Crystal record: In2Ga4Sb5P (Cm)

In2Ga4Sb5P was built from InGa2P3 (Cmc21; itself made from GaP by substitution) by replacing 83.3% of the P by Sb in an ordered pattern.

How was it computed?
Structure relaxed by r2SCAN in our DFT code. Also run on that structure: the hybrid HSE06 (our DFT code). Relaxed separately: PBEsol (our DFT code).

Computing times, on virtual CPUs of a shared AMD EPYC server
Method | k-points | One run
r2SCAN (our DFT code) | 6×4×6 | 1.7 min on 2 CPUs
r2SCAN (VASP) | 6×4×6 | not given
PBEsol (our DFT code) | 6×4×6 | 2.6 min on 1 CPU
LAK (VASP) | 6×4×6 | not given
HSE06 (our DFT code) | 3×2×3 | 60 s on 2 CPUs
One run is the wall time to compute the 12-atom cell from scratch, at fixed geometry with those k-points, plus any analysis of its bands, orbitals and charges, which differs between methods.

Spin-orbit coupling is left out of the properties listed below, though the crystal holds Sb. The formation energy's elemental references include orthorhombic P.

What does the calculation predict?
Property | r2SCAN | HSE06 | PBEsol
Band gap (eV) | 0.00 | 0.24 | 0.00
Formation energy (eV/atom) | −0.221 | n/a | −0.097
Volume per atom (Å³) | 29.20 | n/a | 28.80
Bulk modulus (GPa) | n/a | n/a | 51

It has no band gap in r2SCAN.

What is known of its stability?
At 0 K, PBEsol finds no imaginary vibration at the zone centre. Its r2SCAN energy of mixing from InGa2P3 and InGa2Sb3 in the Cmc21 structure is +32 meV/atom.

Where are the atoms?
The crystal is monoclinic (Cm). Its primitive cell in extended XYZ format, in Å:
12
Lattice="0 0 -4.3332 -7.1686 -0.0041 0 0.0066 11.28 -2.1666" pbc="T T T"
Sb -2.6 1.033 -2.167
Sb -6.216 10.052 -4.333
Sb -2.604 5.215 -4.333
Sb -6.358 2.516 -4.333
Sb -6.181 6.219 -2.167
P -2.831 8.769 -2.167
Ga -7.135 1.234 -2.167
Ga -3.546 9.815 -4.333
Ga -7.117 5.031 -4.333
Ga -3.511 6.484 -2.167
In -3.551 2.526 -4.333
In -0.239 8.757 -2.167